Relaxed structures: Zr2N2O

In Zr2N2O, every Zr atom was replaced by Ti, Ge or Hf. Each began in the structure of Zr2N2O, and the atoms and the lattice relaxed within its symmetry.

Zr2N2O (I4/mmm), relaxed in MS1 (VASP):
{"group": "I4/mmm", "cell": {"a": 4.012, "c": 11.058}, "sites": [["N", "4d", 0, 0.5, 0.25], ["O", "2b", 0, 0, 0.5], ["Zr", "4e", 0, 0, 0.3227]]}

Zr2N2O (I4/mmm), relaxed in WC (SIESTA):
{"group": "I4/mmm", "cell": {"a": 3.996, "c": 11.053}, "sites": [["N", "4d", 0, 0.5, 0.25], ["O", "2b", 0, 0, 0.5], ["Zr", "4e", 0, 0, 0.3228]]}

Ti2N2O (I4/mmm), relaxed in MS1 (VASP):
{"group": "I4/mmm", "cell": {"a": 3.786, "c": 9.956}, "sites": [["N", "4d", 0, 0.5, 0.25], ["O", "2b", 0, 0, 0.5], ["Ti", "4e", 0, 0, 0.3176]]}

Ti2N2O (I4/mmm), relaxed in WC (SIESTA):
{"group": "I4/mmm", "cell": {"a": 3.765, "c": 9.892}, "sites": [["N", "4d", 0, 0.5, 0.25], ["O", "2b", 0, 0, 0.5], ["Ti", "4e", 0, 0, 0.3177]]}

Ge2N2O (I4/mmm), unstable to distortion according to a learned potential, relaxed in PBEsol (VASP):
{"group": "I4/mmm", "cell": {"a": 3.672, "c": 9.832}, "sites": [["Ge", "4e", 0, 0, 0.3233], ["N", "4d", 0, 0.5, 0.25], ["O", "2b", 0, 0, 0.5]]}

Ge2N2O (I4/mmm), unstable to distortion according to a learned potential, relaxed in LDA (GPAW):
{"group": "I4/mmm", "cell": {"a": 3.653, "c": 9.814}, "sites": [["Ge", "4e", 0, 0, 0.3227], ["N", "4d", 0, 0.5, 0.25], ["O", "2b", 0, 0, 0.5]]}

Ge2N2O (I4/mmm), unstable to distortion according to a learned potential, relaxed in MS1 (VASP):
{"group": "I4/mmm", "cell": {"a": 3.658, "c": 9.798}, "sites": [["Ge", "4e", 0, 0, 0.3234], ["N", "4d", 0, 0.5, 0.25], ["O", "2b", 0, 0, 0.5]]}

Ge2N2O (I4/mmm), unstable to distortion according to a learned potential, relaxed in WC (SIESTA):
{"group": "I4/mmm", "cell": {"a": 3.712, "c": 10.011}, "sites": [["Ge", "4e", 0, 0, 0.3242], ["N", "4d", 0, 0.5, 0.25], ["O", "2b", 0, 0, 0.5]]}

Hf2N2O (I4/mmm), relaxed in MS1 (VASP):
{"group": "I4/mmm", "cell": {"a": 3.976, "c": 10.827}, "sites": [["Hf", "4e", 0, 0, 0.3212], ["N", "4d", 0, 0.5, 0.25], ["O", "2b", 0, 0, 0.5]]}

Hf2N2O (I4/mmm), relaxed in WC (SIESTA):
{"group": "I4/mmm", "cell": {"a": 3.971, "c": 10.843}, "sites": [["Hf", "4e", 0, 0, 0.3214], ["N", "4d", 0, 0.5, 0.25], ["O", "2b", 0, 0, 0.5]]}

Ti2N2O (I4/mmm), held on the lattice of Zr2N2O, relaxed in MS1 (VASP):
{"group": "I4/mmm", "cell": {"a": 4.012, "c": 11.058}, "sites": [["N", "4d", 0, 0.5, 0.25], ["O", "2b", 0, 0, 0.5], ["Ti", "4e", 0, 0, 0.3227]]}

Ti2N2O (I4/mmm), held on the lattice of Zr2N2O, relaxed in WC (SIESTA):
{"group": "I4/mmm", "cell": {"a": 3.996, "c": 11.053}, "sites": [["N", "4d", 0, 0.5, 0.25], ["O", "2b", 0, 0, 0.5], ["Ti", "4e", 0, 0, 0.3237]]}
